Relaxed structures from a DFT study of interstitial C in CeO2 (Fm-3m)

They can include metastable forms and reference structures, such as a clean host or a free molecule. Learned potentials proposed many of the starting structures, and made any amorphous part.

A periodic cell (CCe20O40, charge +4), relaxed in HSE06:
61
Lattice="-2.7188 5.4377 8.1565 8.1565 5.4377 2.7188 -8.1565 5.4377 -2.7188" pbc="T T T"
O -4.093 4.002 -1.358
O -6.875 6.763 -1.402
Ce -2.945 7.899 -0.53
Ce -2.766 2.7 0.003
Ce -5.496 5.366 -0.002
O -4.209 6.629 1.192
O 1.29 4.03 1.294
O -1.416 4.38 1.339
O -4.088 3.916 1.415
O 3.961 4.011 1.405
O 1.186 6.739 1.411
O -6.888 6.792 1.369
O 3.978 6.76 1.371
O 1.346 9.463 1.415
O -3.415 9.126 1.625
O -1.305 9.689 1.557
O -1.812 7.566 1.66
C -2.191 8.785 1.673
Ce 2.611 5.486 2.631
Ce 0.018 2.74 2.712
Ce -5.537 8.013 2.735
Ce -2.816 5.356 2.765
Ce 0.176 8.158 2.938
Ce -2.755 11.154 2.923
O 1.559 4.06 4.035
O -4.109 6.797 4.028
O -4.168 9.547 4.041
O -1.326 4.047 4.086
O 4.05 6.596 4.137
O -1.32 6.739 4.079
O 1.394 6.801 4.084
O 6.757 6.972 4.131
O -6.879 9.393 4.052
O -1.384 9.515 4.122
O -9.58 9.559 4.115
O 1.37 9.513 4.17
O -4.106 12.304 4.186
O -1.39 12.28 4.157
Ce -5.502 10.678 5.348
Ce -0.01 5.412 5.419
Ce -2.754 8.136 5.368
Ce 2.708 8.124 5.517
Ce -0.022 10.874 5.469
Ce -2.694 13.648 5.509
O -6.938 12.091 6.581
O 1.315 6.708 6.711
O -4.127 6.693 6.797
O -1.42 6.801 6.762
O -4.089 9.378 6.755
O -1.392 9.505 6.766
O 4.085 9.551 6.846
O -1.379 12.241 6.834
O 1.351 12.164 6.804
O 1.341 9.452 6.858
O -4.145 12.079 6.854
Ce -2.697 5.522 8.097
Ce -0.116 8.119 8.05
Ce -2.694 10.75 8.062
Ce 2.681 10.857 8.171
Ce -0.067 13.573 8.181
O 3.988 9.403 9.547

A periodic cell (CCe20O40), relaxed in DD-RSH-CAM:
61
Lattice="-2.7188 5.4377 8.1565 8.1565 5.4377 2.7188 -8.1565 5.4377 -2.7188" pbc="T T T"
O -4.034 4.08 -1.338
O -4.258 6.8 -1.347
Ce -2.711 2.791 -0.094
Ce -0.005 5.402 0.045
Ce -2.768 8.107 0.004
Ce -5.42 5.37 0.083
C -0.001 2.075 0.642
O -1.062 1.528 1.19
O 1.077 1.554 1.18
O -4.143 4.071 1.305
O -1.338 6.842 1.339
O -1.469 4.21 1.368
O 1.463 4.234 1.397
O -6.732 6.788 1.386
O -4.047 6.781 1.357
O 4.053 6.817 1.371
O 1.344 6.854 1.359
O -4.092 9.489 1.352
O -1.429 9.506 1.385
O 1.436 9.534 1.406
Ce -2.701 5.478 2.722
Ce 2.763 5.478 2.707
Ce 0.004 8.155 2.718
Ce -5.413 8.156 2.751
Ce -2.764 10.769 2.779
Ce 0.005 2.923 3.022
O -4.064 6.809 4.044
O -1.317 6.843 4.035
O -9.419 9.338 4.023
O 1.446 6.847 4.077
O 4.275 6.798 4.092
O -6.755 9.53 4.147
O -4.054 9.513 4.06
O -1.364 9.519 4.1
O 1.335 9.527 4.101
O -4.1 12.201 4.083
O -1.418 12.205 4.081
O -1.447 4.204 4.192
O 1.436 4.199 4.226
Ce 2.755 8.163 5.429
Ce -5.464 10.872 5.447
Ce -0.024 10.867 5.431
Ce -2.761 13.501 5.413
Ce 0.045 5.501 5.486
Ce -2.696 8.107 5.505
O -4.168 6.744 6.661
O -1.268 6.764 6.682
O 4.05 9.501 6.727
O 1.397 6.846 6.816
O -4.077 9.502 6.752
O -1.325 9.502 6.782
O 1.346 9.529 6.78
O -4.165 12.164 6.807
O -1.405 12.153 6.798
O 1.35 12.24 6.807
Ce -2.714 15.995 7.977
Ce 0.043 8.266 8.098
Ce 2.725 10.871 8.117
Ce 0.005 13.555 8.158
O 4.028 9.349 9.394
O 1.392 9.528 9.491

A periodic cell (CCe20O40, charge +3, atomic moments summing to 0.9 μB), relaxed in r2SCAN:
61
Lattice="-2.7188 5.4377 8.1565 8.1565 5.4377 2.7188 -8.1565 5.4377 -2.7188" pbc="T T T"
O -6.825 6.822 -1.392
Ce -2.898 7.944 -0.531
Ce -2.725 2.723 -0.003
Ce -5.461 5.408 -0.017
O -4.16 6.668 1.19
O 1.334 4.079 1.283
O -1.371 4.359 1.33
O -4.062 3.952 1.4
O 3.98 4.065 1.377
O -6.842 6.809 1.356
O 1.198 6.785 1.388
O 4.007 6.797 1.366
O 1.36 9.512 1.403
O -1.305 9.671 1.488
O -3.435 9.124 1.639
O -1.808 7.536 1.682
C -2.198 8.767 1.674
Ce 2.656 5.506 2.633
Ce 0.05 2.767 2.7
Ce -2.776 5.395 2.745
Ce -5.487 8.054 2.722
Ce 0.188 8.192 2.915
Ce -2.703 11.148 2.903
O 1.574 4.082 4.027
O -4.076 6.807 4.015
O -6.836 9.44 4.04
O -4.119 9.568 4.043
O -1.309 4.081 4.067
O 4.081 6.627 4.116
O -1.287 6.766 4.07
O 1.426 6.815 4.082
O 6.794 6.951 4.119
O -9.529 9.558 4.094
O -1.344 9.559 4.088
O -1.339 12.319 4.149
O 1.414 9.54 4.163
O -4.076 12.32 4.177
Ce -5.463 10.732 5.349
Ce 0.019 5.428 5.41
Ce -2.721 8.152 5.363
Ce 2.739 8.148 5.506
Ce 0.018 10.901 5.462
Ce -2.668 13.663 5.491
O -6.91 12.11 6.569
O 1.355 6.745 6.714
O -1.378 6.82 6.742
O -1.367 9.522 6.741
O -4.104 6.762 6.774
O -4.062 9.43 6.753
O -6.785 9.467 6.791
O 1.37 9.49 6.845
O 4.106 9.564 6.836
O -4.081 12.108 6.821
O 1.369 12.208 6.812
O -1.35 12.255 6.829
Ce -0.084 8.141 8.04
Ce -2.681 5.528 8.099
Ce -2.667 10.793 8.054
Ce 2.704 10.893 8.162
Ce -0.035 13.606 8.166
O 4.032 9.461 9.535

A periodic cell (CCe20O40, charge +4), relaxed in DD-RSH-CAM:
61
Lattice="-2.7188 5.4377 8.1565 8.1565 5.4377 2.7188 -8.1565 5.4377 -2.7188" pbc="T T T"
O -4.093 4.035 -1.354
O -6.876 6.723 -1.404
Ce -2.949 7.889 -0.513
Ce -2.775 2.699 0.002
Ce -5.491 5.365 -0.003
O -4.193 6.635 1.211
O 1.284 3.993 1.297
O -1.427 4.418 1.325
O -4.096 3.903 1.41
O 3.965 4.022 1.408
O 1.188 6.704 1.419
O -6.887 6.807 1.36
O 3.978 6.782 1.363
O 1.357 9.419 1.409
O -1.778 7.617 1.636
O -3.377 9.148 1.609
O -1.285 9.734 1.58
C -2.157 8.826 1.661
Ce 2.595 5.486 2.626
Ce 0.019 2.727 2.717
Ce -2.818 5.355 2.769
Ce -5.541 8.007 2.75
Ce 0.182 8.159 2.942
Ce -2.772 11.164 2.924
O -4.107 6.818 4.049
O -4.168 9.57 4.031
O -1.331 4.012 4.084
O 1.559 4.077 4.054
O 4.038 6.58 4.129
O -1.321 6.708 4.056
O 1.386 6.819 4.092
O 6.743 7.008 4.15
O -6.879 9.373 4.066
O -1.383 9.477 4.132
O -9.582 9.579 4.104
O 1.365 9.534 4.159
O -1.394 12.243 4.167
O -4.111 12.326 4.174
Ce -5.51 10.679 5.35
Ce -0.013 5.408 5.414
Ce -2.754 8.137 5.358
Ce 2.699 8.131 5.519
Ce -0.026 10.874 5.467
Ce -2.694 13.645 5.509
O -6.946 12.114 6.592
O 1.315 6.681 6.718
O -4.093 9.353 6.749
O -4.128 6.662 6.81
O -1.417 6.821 6.753
O -1.392 9.522 6.774
O 4.081 9.572 6.839
O 1.362 12.141 6.79
O -1.381 12.261 6.838
O 1.334 9.424 6.851
O -4.158 12.061 6.852
Ce -2.688 5.525 8.083
Ce -0.116 8.117 8.052
Ce -2.698 10.735 8.053
Ce 2.683 10.851 8.181
Ce -0.068 13.576 8.184
O 3.988 9.374 9.545

A periodic cell (CCe20O40, charge +3, atomic moments summing to 0.9 μB), relaxed in r2SCAN:
61
Lattice="-2.7188 5.4377 8.1565 8.1565 5.4377 2.7188 -8.1565 5.4377 -2.7188" pbc="T T T"
O -6.529 4.457 -2.003
O -4.138 6.785 -1.363
O -4.114 4.034 -1.321
O -6.963 6.929 -1.266
Ce -2.807 2.86 0.024
Ce -0.007 5.433 0.011
Ce -5.439 5.538 0.046
Ce -2.716 8.146 0.012
O -1.369 4.131 1.348
O 1.396 4.195 1.34
O -4.071 6.825 1.343
O -4.038 9.539 1.349
O -4.116 4.152 1.396
O -6.801 6.787 1.404
O -1.358 6.803 1.424
O 1.396 6.958 1.354
O -1.345 9.529 1.453
Ce -0.019 2.755 2.749
Ce 2.779 5.445 2.696
Ce -5.419 8.131 2.701
Ce -2.713 5.432 2.75
Ce -0.09 8.091 2.78
Ce -2.826 10.887 2.797
Ce 7.644 5.645 2.901
O 1.308 9.514 3.867
O 1.438 4.061 4.03
O 1.36 6.783 4.013
O -9.373 9.362 4.013
O -1.322 4.087 4.074
O -4.054 6.779 4.064
O 3.994 6.84 4.081
O -6.781 9.474 4.065
O -4.129 9.51 4.082
O -1.432 9.514 4.109
O -4.125 12.214 4.097
O -1.393 12.211 4.112
O -1.331 6.808 4.233
O 6.577 6.925 4.19
C -9.203 10.264 4.916
Ce 0.191 5.409 5.249
Ce -2.822 8.235 5.387
Ce 2.696 8.161 5.415
Ce -0.02 10.825 5.391
Ce -5.5 10.875 5.441
Ce -2.773 13.505 5.404
O 1.357 6.818 6.728
O 1.352 9.507 6.743
O -4.052 6.915 6.802
O -1.388 9.243 6.814
O 4.096 9.474 6.811
O -4.12 9.598 6.784
O -1.321 12.081 6.804
O 1.425 12.148 6.78
O -4.1 12.271 6.824
O -1.038 6.063 7.248
Ce 2.771 10.807 8.108
Ce 0.183 13.322 8.143
Ce 0.033 8.203 8.217
O 1.397 9.475 9.488
O 1.453 12.152 9.513
O 4.1 9.57 9.562

A periodic cell (CCe20O40, charge +3, atomic moments summing to 0.9 μB), relaxed in r2SCAN:
61
Lattice="-2.7188 5.4377 8.1565 8.1565 5.4377 2.7188 -8.1565 5.4377 -2.7188" pbc="T T T"
O -4.144 4.063 -1.36
O -4.291 6.795 -1.309
Ce -2.908 2.689 -0.191
Ce -2.766 8.106 0.02
Ce -5.376 5.371 0.09
C -0.522 2.107 1.047
O -0.908 3.344 1.039
O 0.716 1.738 1.091
O -3.924 4.089 1.331
O -6.703 6.811 1.344
O 1.34 6.915 1.323
O -1.351 9.362 1.32
O 1.354 9.677 1.323
O -1.343 6.524 1.388
O -4.048 6.795 1.432
O -4.045 9.492 1.391
O 1.454 4.21 1.525
Ce 2.749 5.474 2.738
Ce 0.011 8.151 2.726
Ce -2.77 5.516 2.822
Ce -5.359 8.169 2.826
Ce -2.752 10.786 2.774
Ce 0.182 2.927 3.232
O 6.732 6.642 3.934
O 4.074 6.806 4.041
O -9.519 9.434 3.985
O -1.355 4.196 4.053
O -4.075 6.791 4.129
O 1.348 6.85 4.088
O -1.372 6.88 4.12
O -4.059 9.495 4.125
O 1.424 9.521 4.077
O -1.332 9.551 4.101
O -4.065 12.193 4.061
O -1.313 12.289 4.057
O -6.795 9.56 4.163
O 1.472 4.208 4.3
Ce 2.751 8.15 5.432
Ce 0.012 10.865 5.435
Ce -2.767 13.526 5.385
Ce 0.023 5.58 5.526
Ce -2.716 8.157 5.5
Ce -5.46 10.88 5.461
O -4.092 6.754 6.781
O -1.321 6.753 6.833
O 1.395 6.872 6.835
O -4.148 9.537 6.799
O 1.342 9.543 6.789
O 4.064 9.497 6.772
O -4.133 12.226 6.805
O -1.387 12.194 6.76
O 1.35 12.258 6.758
O -1.363 9.505 6.857
Ce -2.733 16.04 7.973
Ce 2.701 10.85 8.137
Ce -2.658 10.922 8.124
Ce -0.024 13.601 8.096
Ce 0.046 8.257 8.157
O 4.061 9.428 9.45
O 1.311 12.217 9.437
O 1.405 9.505 9.519
